Relaxed structures: Ga3PSb2

In Ga3PSb2, every Ga atom was replaced by B, Al or In. Each began in the structure of Ga3PSb2, and the atoms and the lattice relaxed within its symmetry.

B3PSb2 (P3m1), relaxed in PBEsol:
{"group": "P3m1", "cell": {"a": 3.538, "c": 8.682}, "sites": [["B", "1a", 0, 0, 0.002], ["B", "1b", "1/3", "2/3", 0.3552], ["B", "1c", "2/3", "1/3", 0.6462], ["P", "1b", "1/3", "2/3", 0.5778], ["Sb", "1a", 0, 0, 0.2603], ["Sb", "1c", "2/3", "1/3", 0.9086]]}

Al3PSb2 (P3m1), held on the lattice of Ga3PSb2, relaxed in PBEsol:
{"group": "P3m1", "cell": {"a": 4.168, "c": 10.226}, "sites": [["Al", "1a", 0, 0, 0.0006], ["Al", "1b", "1/3", "2/3", 0.3541], ["Al", "1c", "2/3", "1/3", 0.647], ["P", "1b", "1/3", "2/3", 0.5851], ["Sb", "1a", 0, 0, 0.258], ["Sb", "1c", "2/3", "1/3", 0.9053]]}
